Relaxed structures: Cd6SnO8

In Cd6SnO8, a fraction x of the Cd atoms was replaced by Zn. Every composition used one cell of 15 atoms with 6 of these sites, and the atoms and the lattice relaxed.

Cd6SnO8 (Fm-3m), relaxed in HSE06 (VASP):
{"group": "Fm-3m", "cell": {"a": 9.401}, "sites": [["Cd", "24d", 0, 0.25, 0.25], ["O", "8c", 0.25, 0.25, 0.25], ["O", "24e", 0, 0, 0.2212], ["Sn", "4a", 0, 0, 0]]}

Cd6SnO8 (Fm-3m), relaxed in PBEsol (VASP):
{"group": "Fm-3m", "cell": {"a": 9.374}, "sites": [["Cd", "24d", 0, 0.25, 0.25], ["O", "8c", 0.25, 0.25, 0.25], ["O", "24e", 0, 0, 0.2233], ["Sn", "4a", 0, 0, 0]]}

Cd6SnO8 (Fm-3m), relaxed in r2SCAN (VASP):
{"group": "Fm-3m", "cell": {"a": 9.404}, "sites": [["Cd", "24d", 0, 0.25, 0.25], ["O", "8c", 0.25, 0.25, 0.25], ["O", "24e", 0, 0, 0.2221], ["Sn", "4a", 0, 0, 0]]}

Cd6SnO8 (Fm-3m), relaxed in AM05 (SIESTA):
{"group": "Fm-3m", "cell": {"a": 9.397}, "sites": [["Cd", "24d", 0, 0.25, 0.25], ["O", "8c", 0.25, 0.25, 0.25], ["O", "24e", 0, 0, 0.2244], ["Sn", "4a", 0, 0, 0]]}

ZnCd5SnO8 (Immm), unstable to distortion according to a learned potential, relaxed in PBEsol (VASP):
{"group": "Immm", "cell": {"a": 6.541, "b": 6.598, "c": 9.232}, "sites": [["Cd", "2d", 0, 0.5, 0], ["Cd", "8k", 0.25, 0.25, 0.25], ["O", "4i", 0, 0, 0.2253], ["O", "4j", 0, 0.5, 0.2765], ["O", "8n", 0.2263, 0.2245, 0], ["Sn", "2a", 0, 0, 0], ["Zn", "2b", 0, 0.5, 0.5]]}

ZnCd5SnO8 (Immm), unstable to distortion according to a learned potential, relaxed in r2SCAN (VASP):
{"group": "Immm", "cell": {"a": 6.551, "b": 6.626, "c": 9.252}, "sites": [["Cd", "2d", 0, 0.5, 0], ["Cd", "8k", 0.25, 0.25, 0.25], ["O", "4i", 0, 0, 0.2241], ["O", "4j", 0, 0.5, 0.2744], ["O", "8n", 0.226, 0.2226, 0], ["Sn", "2a", 0, 0, 0], ["Zn", "2b", 0, 0.5, 0.5]]}

ZnCd5SnO8 (Immm), unstable to distortion according to a learned potential, relaxed in AM05 (SIESTA):
{"group": "Immm", "cell": {"a": 6.532, "b": 6.621, "c": 9.258}, "sites": [["Cd", "2d", 0, 0.5, 0], ["Cd", "8k", 0.25, 0.25, 0.25], ["O", "4i", 0, 0, 0.2262], ["O", "4j", 0, 0.5, 0.2723], ["O", "8n", 0.2295, 0.2239, 0], ["Sn", "2a", 0, 0, 0], ["Zn", "2b", 0, 0.5, 0.5]]}

Zn4Cd2SnO8 (I4/mmm), unstable to distortion according to a learned potential, relaxed in PBEsol (VASP):
{"group": "I4/mmm", "cell": {"a": 6.323, "c": 8.917}, "sites": [["Cd", "4c", 0, 0.5, 0], ["O", "4d", 0, 0.5, 0.25], ["O", "4e", 0, 0, 0.2349], ["O", "8h", 0.2311, 0.2311, 0], ["Sn", "2a", 0, 0, 0], ["Zn", "8f", 0.25, 0.25, 0.25]]}

Zn4Cd2SnO8 (I4/mmm), unstable to distortion according to a learned potential, relaxed in r2SCAN (VASP):
{"group": "I4/mmm", "cell": {"a": 6.336, "c": 8.931}, "sites": [["Cd", "4c", 0, 0.5, 0], ["O", "4d", 0, 0.5, 0.25], ["O", "4e", 0, 0, 0.2339], ["O", "8h", 0.2298, 0.2298, 0], ["Sn", "2a", 0, 0, 0], ["Zn", "8f", 0.25, 0.25, 0.25]]}

Zn4Cd2SnO8 (I4/mmm), unstable to distortion according to a learned potential, relaxed in AM05 (SIESTA):
{"group": "I4/mmm", "cell": {"a": 6.328, "c": 8.936}, "sites": [["Cd", "4c", 0, 0.5, 0], ["O", "4d", 0, 0.5, 0.25], ["O", "4e", 0, 0, 0.2357], ["O", "8h", 0.2324, 0.2324, 0], ["Sn", "2a", 0, 0, 0], ["Zn", "8f", 0.25, 0.25, 0.25]]}

Zn5CdSnO8 (Immm), unstable to distortion according to a learned potential, relaxed in HSE06 (VASP):
{"group": "Immm", "cell": {"a": 6.134, "b": 6.306, "c": 8.774}, "sites": [["Cd", "2d", 0, 0.5, 0], ["O", "4i", 0, 0, 0.2349], ["O", "4j", 0, 0.5, 0.259], ["O", "8n", 0.2413, 0.2243, 0], ["Sn", "2a", 0, 0, 0], ["Zn", "2b", 0, 0.5, 0.5], ["Zn", "8k", 0.25, 0.25, 0.25]]}

Zn5CdSnO8 (Immm), unstable to distortion according to a learned potential, relaxed in PBEsol (VASP):
{"group": "Immm", "cell": {"a": 6.115, "b": 6.291, "c": 8.746}, "sites": [["Cd", "2d", 0, 0.5, 0], ["O", "4i", 0, 0, 0.2374], ["O", "4j", 0, 0.5, 0.2598], ["O", "8n", 0.2445, 0.2262, 0], ["Sn", "2a", 0, 0, 0], ["Zn", "2b", 0, 0.5, 0.5], ["Zn", "8k", 0.25, 0.25, 0.25]]}

Zn5CdSnO8 (Immm), unstable to distortion according to a learned potential, relaxed in r2SCAN (VASP):
{"group": "Immm", "cell": {"a": 6.124, "b": 6.3, "c": 8.759}, "sites": [["Cd", "2d", 0, 0.5, 0], ["O", "4i", 0, 0, 0.2363], ["O", "4j", 0, 0.5, 0.2597], ["O", "8n", 0.2433, 0.2251, 0], ["Sn", "2a", 0, 0, 0], ["Zn", "2b", 0, 0.5, 0.5], ["Zn", "8k", 0.25, 0.25, 0.25]]}

Zn5CdSnO8 (Immm), unstable to distortion according to a learned potential, relaxed in AM05 (SIESTA):
{"group": "Immm", "cell": {"a": 6.108, "b": 6.287, "c": 8.76}, "sites": [["Cd", "2d", 0, 0.5, 0], ["O", "4i", 0, 0, 0.2384], ["O", "4j", 0, 0.5, 0.2596], ["O", "8n", 0.2461, 0.2275, 0], ["Sn", "2a", 0, 0, 0], ["Zn", "2b", 0, 0.5, 0.5], ["Zn", "8k", 0.25, 0.25, 0.25]]}

Zn6SnO8 (Fm-3m), relaxed in HSE06 (VASP):
{"group": "Fm-3m", "cell": {"a": 8.648}, "sites": [["O", "8c", 0.25, 0.25, 0.25], ["O", "24e", 0, 0, 0.2363], ["Sn", "4a", 0, 0, 0], ["Zn", "24d", 0, 0.25, 0.25]]}

Zn6SnO8 (Fm-3m), relaxed in PBEsol (VASP):
{"group": "Fm-3m", "cell": {"a": 8.623}, "sites": [["O", "8c", 0.25, 0.25, 0.25], ["O", "24e", 0, 0, 0.2389], ["Sn", "4a", 0, 0, 0], ["Zn", "24d", 0, 0.25, 0.25]]}

Zn6SnO8 (Fm-3m), relaxed in r2SCAN (VASP):
{"group": "Fm-3m", "cell": {"a": 8.634}, "sites": [["O", "8c", 0.25, 0.25, 0.25], ["O", "24e", 0, 0, 0.2378], ["Sn", "4a", 0, 0, 0], ["Zn", "24d", 0, 0.25, 0.25]]}

Zn6SnO8 (Fm-3m), relaxed in AM05 (SIESTA):
{"group": "Fm-3m", "cell": {"a": 8.617}, "sites": [["O", "8c", 0.25, 0.25, 0.25], ["O", "24e", 0, 0, 0.2404], ["Sn", "4a", 0, 0, 0], ["Zn", "24d", 0, 0.25, 0.25]]}
